Monoclinic C4H9PO4Te from first principles

C4H9PO4Te was modelled from C4H9NO4S (Pc) by replacing N by P, then replacing S by Te.

Method
The geometry is from HSE06+D3 (VASP, 520 eV cutoff) under symmetry constraints. Values from r2SCAN+D3(BJ) (our DFT code) follow a separate relaxation.

Computing times, on virtual CPUs of a shared AMD EPYC server
Method | k-points | One run
HSE06+D3 (VASP) | 3×3×2 | not given
r2SCAN+D3(BJ) (our DFT code) | 4×4×2 | 1.7 min on 1 CPU
mBEEF (VASP) | 4×4×2 | not given
r2SCAN+rVV10 (our DFT code) | 4×4×2 | 68 s on 6 CPUs
DD-r2SCANH (VASP) | 2×2×1 | not given
One run is the wall time to compute the 38-atom cell from scratch, at fixed geometry with those k-points, plus any analysis of its bands, orbitals and charges, which differs between methods. One run of DD-r2SCANH (VASP) leaves out the run for its permittivity. Semilocal runs correct the energies, forces and stresses of HSE06+D3 (VASP) for a coarse k-mesh, and a single run's time leaves them out.

Spin-orbit coupling is left out of the properties listed below, though the crystal holds Te. The formation energy's elemental references include diamond-cubic C and orthorhombic P. HSE06+D3 (VASP): In tests on layered crystals, this functional mostly had a layer's own lattice within 1%, but put the layers 2 to 3% too far apart. The HSE06+D3 k-mesh is coarse, which can put its gap about 0.05 eV off.

Structure
The crystal is monoclinic, Pc (No. 7), with a = 7.754 Å, b = 5.229 Å, c = 13.190 Å, β = 121.8°. Its sites are H 2a (0.845, 0.653, 0.4761), 2a (0.669, 0.407, 0.3971), 2a (0.882, 0.383, 0.2598), 2a (0.075, 0.611, 0.3428), 2a (0.578, 0.144, 0.6528), 2a (0.343, 0.631, 0.1752), 2a (0.253, 0.144, 0.5035), 2a (0.344, 0.073, 0.1766), 2a (0.380, 0.043, 0.8776); C 2a (0.566, 0.674, 0.4724), 2a (0.737, 0.523, 0.4783), 2a (0.008, 0.486, 0.2646), 2a (0.171, 0.301, 0.2803); P 2a (0.378, 0.147, 0.6281); O 2a (0.513, 0.135, 0.8968), 2a (0.484, 0.375, 0.0278), 2a (0.282, 0.354, 0.2414), 2a (0.186, 0.097, 0.3373); Te 2a (0.893, 0.747, 0.1190).

Properties
Property | Method and value
Band gap (eV) | HSE06+D3 gives 4.18, r2SCAN+D3(BJ) gives 3.39
Formation energy (eV/atom) | r2SCAN+D3(BJ) gives −0.451
Volume per atom (Å³) | HSE06+D3 gives 11.96, r2SCAN+D3(BJ) gives 11.75
Harmonic-mean hole mass (m_e) | r2SCAN+D3(BJ) gives 1.44

In HSE06+D3 the gap is nearly direct; the valence edge is mainly Te p. The hybrid DD-r2SCANH in the program VASP disagrees on the band gap, giving 5.82 eV.